Relaxed structures: In2Bi

In In2Bi, every In atom was replaced by Ag, Cd, Hg or Pb. Each began in the structure of In2Bi, and the atoms and the lattice relaxed within its symmetry.

In2Bi (P6/mmm), unstable to distortion according to a learned potential, relaxed in PBE (VASP):
{"group": "P6/mmm", "cell": {"a": 5.614, "c": 3.283}, "sites": [["Bi", "1a", 0, 0, 0], ["In", "2d", "1/3", "2/3", 0.5]]}

Cd2Bi (P6/mmm), unstable to distortion according to a learned potential, relaxed in PBE (VASP):
{"group": "P6/mmm", "cell": {"a": 5.053, "c": 3.661}, "sites": [["Bi", "1a", 0, 0, 0], ["Cd", "2d", "1/3", "2/3", 0.5]]}

Pb2Bi (P6/mmm), unstable to distortion according to a learned potential, relaxed in PBE (VASP):
{"group": "P6/mmm", "cell": {"a": 5.671, "c": 3.45}, "sites": [["Bi", "1a", 0, 0, 0], ["Pb", "2d", "1/3", "2/3", 0.5]]}

Cd2Bi (P6/mmm), held on the lattice of In2Bi, relaxed in PBE (VASP):
{"group": "P6/mmm", "cell": {"a": 5.615, "c": 3.281}, "sites": [["Bi", "1a", 0, 0, 0], ["Cd", "2d", "1/3", "2/3", 0.5]]}
